Relaxed structures: CdHg5Te6

A uniaxial stress strained CdHg5Te6 along [0001]. Positive strain is tensile. Indices refer to the conventional cell of the ordered crystal (P3m1). On the cubic axes of the simpler crystal in which Cd and Hg aren't told apart, [0001] is of the type <111>. The atoms and the rest of the lattice relaxed, so that the only stress is the imposed one.

CdHg5Te6 (P3m1), relaxed in BEEF-vdW (VASP):
{"group": "P3m1", "cell": {"a": 4.762, "c": 23.315}, "sites": [["Cd", "1a", 0, 0, 0.9998], ["Hg", "1a", 0, 0, 0.5], ["Hg", "1b", "1/3", "2/3", 0.166], ["Hg", "1b", "1/3", "2/3", 0.6671], ["Hg", "1c", "2/3", "1/3", 0.3329], ["Hg", "1c", "2/3", "1/3", 0.8342], ["Te", "1a", 0, 0, 0.1242], ["Te", "1a", 0, 0, 0.6251], ["Te", "1b", "1/3", "2/3", 0.291], ["Te", "1b", "1/3", "2/3", 0.7922], ["Te", "1c", "2/3", "1/3", 0.458], ["Te", "1c", "2/3", "1/3", 0.9596]]}

CdHg5Te6 (P3m1), relaxed in HSE06 (our DFT code):
{"group": "P3m1", "cell": {"a": 4.638, "c": 22.71}, "sites": [["Cd", "1a", 0, 0, 0.9997], ["Hg", "1a", 0, 0, 0.4999], ["Hg", "1b", "1/3", "2/3", 0.1668], ["Hg", "1b", "1/3", "2/3", 0.6665], ["Hg", "1c", "2/3", "1/3", 0.3332], ["Hg", "1c", "2/3", "1/3", 0.8332], ["Te", "1a", 0, 0, 0.1251], ["Te", "1a", 0, 0, 0.6252], ["Te", "1b", "1/3", "2/3", 0.2918], ["Te", "1b", "1/3", "2/3", 0.7918], ["Te", "1c", "2/3", "1/3", 0.4585], ["Te", "1c", "2/3", "1/3", 0.9585]]}

CdHg5Te6 (P3m1), relaxed in LDA (CP2K):
{"group": "P3m1", "cell": {"a": 4.578, "c": 22.4}, "sites": [["Cd", "1a", 0, 0, 0.9999], ["Hg", "1a", 0, 0, 0.4999], ["Hg", "1b", "1/3", "2/3", 0.1663], ["Hg", "1b", "1/3", "2/3", 0.6669], ["Hg", "1c", "2/3", "1/3", 0.333], ["Hg", "1c", "2/3", "1/3", 0.8338], ["Te", "1a", 0, 0, 0.1248], ["Te", "1a", 0, 0, 0.625], ["Te", "1b", "1/3", "2/3", 0.2913], ["Te", "1b", "1/3", "2/3", 0.7919], ["Te", "1c", "2/3", "1/3", 0.4581], ["Te", "1c", "2/3", "1/3", 0.959]]}

CdHg5Te6 (P3m1), -1.6% uniaxial strain along [0001], relaxed in r2SCAN (our DFT code):
{"group": "P3m1", "cell": {"a": 4.671, "c": 22.39}, "sites": [["Cd", "1a", 0, 0, 0.9992], ["Hg", "1a", 0, 0, 0.4991], ["Hg", "1b", "1/3", "2/3", 0.1657], ["Hg", "1b", "1/3", "2/3", 0.666], ["Hg", "1c", "2/3", "1/3", 0.3323], ["Hg", "1c", "2/3", "1/3", 0.8328], ["Te", "1a", 0, 0, 0.1255], ["Te", "1a", 0, 0, 0.6258], ["Te", "1b", "1/3", "2/3", 0.2922], ["Te", "1b", "1/3", "2/3", 0.7926], ["Te", "1c", "2/3", "1/3", 0.459], ["Te", "1c", "2/3", "1/3", 0.9598]]}

CdHg5Te6 (P3m1), -1.6% uniaxial strain along [0001], relaxed in PBEsol (our DFT code):
{"group": "P3m1", "cell": {"a": 4.625, "c": 22.166}, "sites": [["Cd", "1a", 0, 0, 0.9992], ["Hg", "1a", 0, 0, 0.4991], ["Hg", "1b", "1/3", "2/3", 0.1656], ["Hg", "1b", "1/3", "2/3", 0.666], ["Hg", "1c", "2/3", "1/3", 0.3322], ["Hg", "1c", "2/3", "1/3", 0.8329], ["Te", "1a", 0, 0, 0.1255], ["Te", "1a", 0, 0, 0.6258], ["Te", "1b", "1/3", "2/3", 0.2921], ["Te", "1b", "1/3", "2/3", 0.7927], ["Te", "1c", "2/3", "1/3", 0.4589], ["Te", "1c", "2/3", "1/3", 0.9599]]}

CdHg5Te6 (P3m1), -1.6% uniaxial strain along [0001], relaxed in HSE06 (our DFT code):
{"group": "P3m1", "cell": {"a": 4.662, "c": 22.349}, "sites": [["Cd", "1a", 0, 0, 0.9992], ["Hg", "1a", 0, 0, 0.4993], ["Hg", "1b", "1/3", "2/3", 0.1662], ["Hg", "1b", "1/3", "2/3", 0.666], ["Hg", "1c", "2/3", "1/3", 0.3326], ["Hg", "1c", "2/3", "1/3", 0.8328], ["Te", "1a", 0, 0, 0.1255], ["Te", "1a", 0, 0, 0.6257], ["Te", "1b", "1/3", "2/3", 0.2923], ["Te", "1b", "1/3", "2/3", 0.7923], ["Te", "1c", "2/3", "1/3", 0.459], ["Te", "1c", "2/3", "1/3", 0.9591]]}

CdHg5Te6 (P3m1), -1.6% uniaxial strain along [0001], relaxed in LDA (CP2K):
{"group": "P3m1", "cell": {"a": 4.601, "c": 22.042}, "sites": [["Cd", "1a", 0, 0, 0.9992], ["Hg", "1a", 0, 0, 0.4991], ["Hg", "1b", "1/3", "2/3", 0.1655], ["Hg", "1b", "1/3", "2/3", 0.666], ["Hg", "1c", "2/3", "1/3", 0.3322], ["Hg", "1c", "2/3", "1/3", 0.833], ["Te", "1a", 0, 0, 0.1255], ["Te", "1a", 0, 0, 0.6258], ["Te", "1b", "1/3", "2/3", 0.2921], ["Te", "1b", "1/3", "2/3", 0.7928], ["Te", "1c", "2/3", "1/3", 0.4589], ["Te", "1c", "2/3", "1/3", 0.9599]]}

CdHg5Te6 (P3m1), -0.8% uniaxial strain along [0001], relaxed in r2SCAN (our DFT code):
{"group": "P3m1", "cell": {"a": 4.659, "c": 22.572}, "sites": [["Cd", "1a", 0, 0, 0.9995], ["Hg", "1a", 0, 0, 0.4995], ["Hg", "1b", "1/3", "2/3", 0.1661], ["Hg", "1b", "1/3", "2/3", 0.6664], ["Hg", "1c", "2/3", "1/3", 0.3327], ["Hg", "1c", "2/3", "1/3", 0.8332], ["Te", "1a", 0, 0, 0.1252], ["Te", "1a", 0, 0, 0.6254], ["Te", "1b", "1/3", "2/3", 0.2918], ["Te", "1b", "1/3", "2/3", 0.7922], ["Te", "1c", "2/3", "1/3", 0.4586], ["Te", "1c", "2/3", "1/3", 0.9594]]}

CdHg5Te6 (P3m1), -0.8% uniaxial strain along [0001], relaxed in PBEsol (our DFT code):
{"group": "P3m1", "cell": {"a": 4.614, "c": 22.347}, "sites": [["Cd", "1a", 0, 0, 0.9996], ["Hg", "1a", 0, 0, 0.4995], ["Hg", "1b", "1/3", "2/3", 0.166], ["Hg", "1b", "1/3", "2/3", 0.6664], ["Hg", "1c", "2/3", "1/3", 0.3326], ["Hg", "1c", "2/3", "1/3", 0.8333], ["Te", "1a", 0, 0, 0.1252], ["Te", "1a", 0, 0, 0.6254], ["Te", "1b", "1/3", "2/3", 0.2918], ["Te", "1b", "1/3", "2/3", 0.7923], ["Te", "1c", "2/3", "1/3", 0.4585], ["Te", "1c", "2/3", "1/3", 0.9594]]}

CdHg5Te6 (P3m1), -0.8% uniaxial strain along [0001], relaxed in HSE06 (our DFT code):
{"group": "P3m1", "cell": {"a": 4.65, "c": 22.531}, "sites": [["Cd", "1a", 0, 0, 0.9995], ["Hg", "1a", 0, 0, 0.4997], ["Hg", "1b", "1/3", "2/3", 0.1666], ["Hg", "1b", "1/3", "2/3", 0.6663], ["Hg", "1c", "2/3", "1/3", 0.3331], ["Hg", "1c", "2/3", "1/3", 0.833], ["Te", "1a", 0, 0, 0.1252], ["Te", "1a", 0, 0, 0.6254], ["Te", "1b", "1/3", "2/3", 0.292], ["Te", "1b", "1/3", "2/3", 0.792], ["Te", "1c", "2/3", "1/3", 0.4587], ["Te", "1c", "2/3", "1/3", 0.9586]]}

CdHg5Te6 (P3m1), -0.8% uniaxial strain along [0001], relaxed in LDA (CP2K):
{"group": "P3m1", "cell": {"a": 4.589, "c": 22.221}, "sites": [["Cd", "1a", 0, 0, 0.9996], ["Hg", "1a", 0, 0, 0.4995], ["Hg", "1b", "1/3", "2/3", 0.1659], ["Hg", "1b", "1/3", "2/3", 0.6665], ["Hg", "1c", "2/3", "1/3", 0.3326], ["Hg", "1c", "2/3", "1/3", 0.8334], ["Te", "1a", 0, 0, 0.1252], ["Te", "1a", 0, 0, 0.6254], ["Te", "1b", "1/3", "2/3", 0.2917], ["Te", "1b", "1/3", "2/3", 0.7923], ["Te", "1c", "2/3", "1/3", 0.4585], ["Te", "1c", "2/3", "1/3", 0.9594]]}

CdHg5Te6 (P3m1), +0.8% uniaxial strain along [0001], relaxed in r2SCAN (our DFT code):
{"group": "P3m1", "cell": {"a": 4.637, "c": 22.936}, "sites": [["Cd", "1a", 0, 0, 0.0002], ["Hg", "1a", 0, 0, 0.5003], ["Hg", "1b", "1/3", "2/3", 0.1669], ["Hg", "1b", "1/3", "2/3", 0.6672], ["Hg", "1c", "2/3", "1/3", 0.3334], ["Hg", "1c", "2/3", "1/3", 0.8339], ["Te", "1a", 0, 0, 0.1245], ["Te", "1a", 0, 0, 0.6246], ["Te", "1b", "1/3", "2/3", 0.2911], ["Te", "1b", "1/3", "2/3", 0.7915], ["Te", "1c", "2/3", "1/3", 0.4578], ["Te", "1c", "2/3", "1/3", 0.9585]]}

CdHg5Te6 (P3m1), +0.8% uniaxial strain along [0001], relaxed in PBEsol (our DFT code):
{"group": "P3m1", "cell": {"a": 4.592, "c": 22.707}, "sites": [["Cd", "1a", 0, 0, 0.0002], ["Hg", "1a", 0, 0, 0.5003], ["Hg", "1b", "1/3", "2/3", 0.1668], ["Hg", "1b", "1/3", "2/3", 0.6672], ["Hg", "1c", "2/3", "1/3", 0.3334], ["Hg", "1c", "2/3", "1/3", 0.834], ["Te", "1a", 0, 0, 0.1245], ["Te", "1a", 0, 0, 0.6246], ["Te", "1b", "1/3", "2/3", 0.291], ["Te", "1b", "1/3", "2/3", 0.7915], ["Te", "1c", "2/3", "1/3", 0.4578], ["Te", "1c", "2/3", "1/3", 0.9586]]}

CdHg5Te6 (P3m1), +0.8% uniaxial strain along [0001], relaxed in HSE06 (our DFT code):
{"group": "P3m1", "cell": {"a": 4.629, "c": 22.894}, "sites": [["Cd", "1a", 0, 0, 0.9999], ["Hg", "1a", 0, 0, 0.5001], ["Hg", "1b", "1/3", "2/3", 0.167], ["Hg", "1b", "1/3", "2/3", 0.6667], ["Hg", "1c", "2/3", "1/3", 0.3334], ["Hg", "1c", "2/3", "1/3", 0.8333], ["Te", "1a", 0, 0, 0.1249], ["Te", "1a", 0, 0, 0.6249], ["Te", "1b", "1/3", "2/3", 0.2916], ["Te", "1b", "1/3", "2/3", 0.7916], ["Te", "1c", "2/3", "1/3", 0.4582], ["Te", "1c", "2/3", "1/3", 0.9584]]}

CdHg5Te6 (P3m1), +0.8% uniaxial strain along [0001], relaxed in LDA (CP2K):
{"group": "P3m1", "cell": {"a": 4.567, "c": 22.58}, "sites": [["Cd", "1a", 0, 0, 0.0003], ["Hg", "1a", 0, 0, 0.5003], ["Hg", "1b", "1/3", "2/3", 0.1667], ["Hg", "1b", "1/3", "2/3", 0.6673], ["Hg", "1c", "2/3", "1/3", 0.3334], ["Hg", "1c", "2/3", "1/3", 0.8341], ["Te", "1a", 0, 0, 0.1245], ["Te", "1a", 0, 0, 0.6247], ["Te", "1b", "1/3", "2/3", 0.291], ["Te", "1b", "1/3", "2/3", 0.7915], ["Te", "1c", "2/3", "1/3", 0.4578], ["Te", "1c", "2/3", "1/3", 0.9586]]}

CdHg5Te6 (P3m1), +1.6% uniaxial strain along [0001], relaxed in r2SCAN (our DFT code):
{"group": "P3m1", "cell": {"a": 4.627, "c": 23.118}, "sites": [["Cd", "1a", 0, 0, 0.0005], ["Hg", "1a", 0, 0, 0.5007], ["Hg", "1b", "1/3", "2/3", 0.1673], ["Hg", "1b", "1/3", "2/3", 0.6675], ["Hg", "1c", "2/3", "1/3", 0.3338], ["Hg", "1c", "2/3", "1/3", 0.8342], ["Te", "1a", 0, 0, 0.1241], ["Te", "1a", 0, 0, 0.6243], ["Te", "1b", "1/3", "2/3", 0.2908], ["Te", "1b", "1/3", "2/3", 0.7911], ["Te", "1c", "2/3", "1/3", 0.4575], ["Te", "1c", "2/3", "1/3", 0.9582]]}

CdHg5Te6 (P3m1), +1.6% uniaxial strain along [0001], relaxed in PBEsol (our DFT code):
{"group": "P3m1", "cell": {"a": 4.582, "c": 22.887}, "sites": [["Cd", "1a", 0, 0, 0.0005], ["Hg", "1a", 0, 0, 0.5007], ["Hg", "1b", "1/3", "2/3", 0.1672], ["Hg", "1b", "1/3", "2/3", 0.6675], ["Hg", "1c", "2/3", "1/3", 0.3338], ["Hg", "1c", "2/3", "1/3", 0.8343], ["Te", "1a", 0, 0, 0.1241], ["Te", "1a", 0, 0, 0.6243], ["Te", "1b", "1/3", "2/3", 0.2907], ["Te", "1b", "1/3", "2/3", 0.7911], ["Te", "1c", "2/3", "1/3", 0.4575], ["Te", "1c", "2/3", "1/3", 0.9582]]}

CdHg5Te6 (P3m1), +1.6% uniaxial strain along [0001], relaxed in BEEF-vdW (VASP):
{"group": "P3m1", "cell": {"a": 4.742, "c": 23.684}, "sites": [["Cd", "1a", 0, 0, 0.0003], ["Hg", "1a", 0, 0, 0.5007], ["Hg", "1b", "1/3", "2/3", 0.1667], ["Hg", "1b", "1/3", "2/3", 0.6678], ["Hg", "1c", "2/3", "1/3", 0.3335], ["Hg", "1c", "2/3", "1/3", 0.8348], ["Te", "1a", 0, 0, 0.1236], ["Te", "1a", 0, 0, 0.6245], ["Te", "1b", "1/3", "2/3", 0.2904], ["Te", "1b", "1/3", "2/3", 0.7916], ["Te", "1c", "2/3", "1/3", 0.4574], ["Te", "1c", "2/3", "1/3", 0.9589]]}

CdHg5Te6 (P3m1), +1.6% uniaxial strain along [0001], relaxed in HSE06 (our DFT code):
{"group": "P3m1", "cell": {"a": 4.62, "c": 23.076}, "sites": [["Cd", "1a", 0, 0, 0.0002], ["Hg", "1a", 0, 0, 0.5003], ["Hg", "1b", "1/3", "2/3", 0.1673], ["Hg", "1b", "1/3", "2/3", 0.6669], ["Hg", "1c", "2/3", "1/3", 0.3337], ["Hg", "1c", "2/3", "1/3", 0.8335], ["Te", "1a", 0, 0, 0.1247], ["Te", "1a", 0, 0, 0.6246], ["Te", "1b", "1/3", "2/3", 0.2913], ["Te", "1b", "1/3", "2/3", 0.7913], ["Te", "1c", "2/3", "1/3", 0.458], ["Te", "1c", "2/3", "1/3", 0.9581]]}

CdHg5Te6 (P3m1), +1.6% uniaxial strain along [0001], relaxed in LDA (CP2K):
{"group": "P3m1", "cell": {"a": 4.556, "c": 22.759}, "sites": [["Cd", "1a", 0, 0, 0.0006], ["Hg", "1a", 0, 0, 0.5007], ["Hg", "1b", "1/3", "2/3", 0.1671], ["Hg", "1b", "1/3", "2/3", 0.6676], ["Hg", "1c", "2/3", "1/3", 0.3338], ["Hg", "1c", "2/3", "1/3", 0.8344], ["Te", "1a", 0, 0, 0.1241], ["Te", "1a", 0, 0, 0.6243], ["Te", "1b", "1/3", "2/3", 0.2907], ["Te", "1b", "1/3", "2/3", 0.7912], ["Te", "1c", "2/3", "1/3", 0.4574], ["Te", "1c", "2/3", "1/3", 0.9582]]}

CdHg5Te6 (P3m1), +1.6% uniaxial strain along [0001], other dimensions held, relaxed in r2SCAN (our DFT code):
{"group": "P3m1", "cell": {"a": 4.648, "c": 23.118}, "sites": [["Cd", "1a", 0, 0, 0.0003], ["Hg", "1a", 0, 0, 0.5005], ["Hg", "1b", "1/3", "2/3", 0.1671], ["Hg", "1b", "1/3", "2/3", 0.6674], ["Hg", "1c", "2/3", "1/3", 0.3336], ["Hg", "1c", "2/3", "1/3", 0.8341], ["Te", "1a", 0, 0, 0.1243], ["Te", "1a", 0, 0, 0.6245], ["Te", "1b", "1/3", "2/3", 0.2909], ["Te", "1b", "1/3", "2/3", 0.7913], ["Te", "1c", "2/3", "1/3", 0.4576], ["Te", "1c", "2/3", "1/3", 0.9583]]}

CdHg5Te6 (P3m1), +1.6% uniaxial strain along [0001], other dimensions held, relaxed in PBEsol (our DFT code):
{"group": "P3m1", "cell": {"a": 4.603, "c": 22.887}, "sites": [["Cd", "1a", 0, 0, 0.0004], ["Hg", "1a", 0, 0, 0.5005], ["Hg", "1b", "1/3", "2/3", 0.167], ["Hg", "1b", "1/3", "2/3", 0.6674], ["Hg", "1c", "2/3", "1/3", 0.3336], ["Hg", "1c", "2/3", "1/3", 0.8341], ["Te", "1a", 0, 0, 0.1243], ["Te", "1a", 0, 0, 0.6245], ["Te", "1b", "1/3", "2/3", 0.2909], ["Te", "1b", "1/3", "2/3", 0.7913], ["Te", "1c", "2/3", "1/3", 0.4576], ["Te", "1c", "2/3", "1/3", 0.9583]]}

CdHg5Te6 (P3m1), +1.6% uniaxial strain along [0001], other dimensions held, relaxed in HSE06 (our DFT code):
{"group": "P3m1", "cell": {"a": 4.638, "c": 23.076}, "sites": [["Cd", "1a", 0, 0, 0.0001], ["Hg", "1a", 0, 0, 0.5001], ["Hg", "1b", "1/3", "2/3", 0.1671], ["Hg", "1b", "1/3", "2/3", 0.6667], ["Hg", "1c", "2/3", "1/3", 0.3335], ["Hg", "1c", "2/3", "1/3", 0.8334], ["Te", "1a", 0, 0, 0.1249], ["Te", "1a", 0, 0, 0.6248], ["Te", "1b", "1/3", "2/3", 0.2915], ["Te", "1b", "1/3", "2/3", 0.7915], ["Te", "1c", "2/3", "1/3", 0.4581], ["Te", "1c", "2/3", "1/3", 0.9583]]}

CdHg5Te6 (P3m1), +1.6% uniaxial strain along [0001], other dimensions held, relaxed in LDA (CP2K):
{"group": "P3m1", "cell": {"a": 4.578, "c": 22.759}, "sites": [["Cd", "1a", 0, 0, 0.0004], ["Hg", "1a", 0, 0, 0.5005], ["Hg", "1b", "1/3", "2/3", 0.1669], ["Hg", "1b", "1/3", "2/3", 0.6674], ["Hg", "1c", "2/3", "1/3", 0.3336], ["Hg", "1c", "2/3", "1/3", 0.8342], ["Te", "1a", 0, 0, 0.1243], ["Te", "1a", 0, 0, 0.6245], ["Te", "1b", "1/3", "2/3", 0.2908], ["Te", "1b", "1/3", "2/3", 0.7913], ["Te", "1c", "2/3", "1/3", 0.4576], ["Te", "1c", "2/3", "1/3", 0.9583]]}
